Relaxed structures: Ta2Mn3Ge

One point defect at a time was put into Ta2Mn3Ge: Mn vacancy; Ge vacancy. The perfect cell has 24 atoms. Its lattice was held, and the atoms relaxed.

Ta2Mn3Ge (R-3m), spin-polarized, relaxed in r2SCAN+rVV10:
{"group": "R-3m", "cell": {"a": 4.887, "c": 11.952}, "sites": [["Ge", "3a", 0, 0, 0], ["Mn", "9d", 0, 0.5, 0.5], ["Ta", "6c", 0, 0, 0.3762]]}

A neutral Mn vacancy in Ta2Mn3Ge (R-3m), 24-atom cell, spin-polarized, relaxed in r2SCAN:
{"group": "C2/m", "cell": {"a": 9.797, "b": 9.816, "c": 6.934, "beta": 90.16}, "sites": [["Ge", "4h", 0, 0.2482, 0.5], ["Ge", "4i", 0.2428, 0.5, 0.0051], ["Mn", "2a", 0, 0, 0], ["Mn", "4f", 0.25, 0.25, 0.5], ["Mn", "8j", 0.1171, 0.3744, 0.7594], ["Mn", "8j", 0.1258, 0.1244, 0.7512], ["Ta", "4i", 0.1256, 0, 0.3769], ["Ta", "4i", 0.128, 0.5, 0.3841], ["Ta", "8j", 0.1247, 0.2437, 0.1284]]}

A neutral Mn vacancy in Ta2Mn3Ge (R-3m), 24-atom cell, spin-polarized, relaxed in PBEsol:
{"group": "C2/m", "cell": {"a": 9.687, "b": 9.641, "c": 6.833, "beta": 90.39}, "sites": [["Ge", "4h", 0, 0.2506, 0.5], ["Ge", "4i", 0.2384, 0, 0.9947], ["Mn", "2b", 0, 0.5, 0], ["Mn", "4f", 0.25, 0.25, 0.5], ["Mn", "8j", 0.1195, 0.1224, 0.2461], ["Mn", "8j", 0.1252, 0.3756, 0.2491], ["Ta", "4i", 0.126, 0, 0.6205], ["Ta", "4i", 0.1285, 0.5, 0.6216], ["Ta", "8j", 0.1227, 0.2559, 0.876]]}

A neutral Mn vacancy in Ta2Mn3Ge (R-3m), 24-atom cell, spin-polarized, relaxed in r2SCAN+rVV10:
{"group": "C2/m", "cell": {"a": 9.763, "b": 9.773, "c": 6.907, "beta": 90.08}, "sites": [["Ge", "4h", 0, 0.2485, 0.5], ["Ge", "4i", 0.2428, 0.5, 0.0053], ["Mn", "2a", 0, 0, 0], ["Mn", "4f", 0.25, 0.25, 0.5], ["Mn", "8j", 0.1173, 0.3745, 0.7595], ["Mn", "8j", 0.1259, 0.1244, 0.7508], ["Ta", "4i", 0.1258, 0, 0.3768], ["Ta", "4i", 0.1278, 0.5, 0.3838], ["Ta", "8j", 0.1244, 0.2437, 0.1278]]}

A neutral Ge vacancy in Ta2Mn3Ge (R-3m), 24-atom cell, spin-polarized, relaxed in r2SCAN:
{"group": "R-3m", "cell": {"a": 9.816, "c": 11.987}, "sites": [["Ge", "9e", 0, 0.5, 0], ["Mn", "18g", 0, 0.249, 0.5], ["Mn", "18h", 0.083, 0.166, 0.1529], ["Ta", "6c", 0, 0, 0.3748], ["Ta", "18h", 0.0037, 0.5018, 0.3763]]}

A neutral Ge vacancy in Ta2Mn3Ge (R-3m), 24-atom cell, spin-polarized, relaxed in PBEsol:
{"group": "R-3m", "cell": {"a": 9.641, "c": 11.892}, "sites": [["Ge", "9e", 0, 0.5, 0], ["Mn", "18g", 0, 0.251, 0.5], ["Mn", "18h", 0.0787, 0.1574, 0.1619], ["Ta", "6c", 0, 0, 0.3768], ["Ta", "18h", 0.0038, 0.5019, 0.6232]]}

A neutral Ge vacancy in Ta2Mn3Ge (R-3m), 24-atom cell, spin-polarized, relaxed in r2SCAN+rVV10:
{"group": "R-3m", "cell": {"a": 9.773, "c": 11.952}, "sites": [["Ge", "9e", 0, 0.5, 0], ["Mn", "18g", 0, 0.2489, 0.5], ["Mn", "18h", 0.0829, 0.1658, 0.1531], ["Ta", "6c", 0, 0, 0.3749], ["Ta", "18h", 0.0035, 0.5018, 0.3763]]}
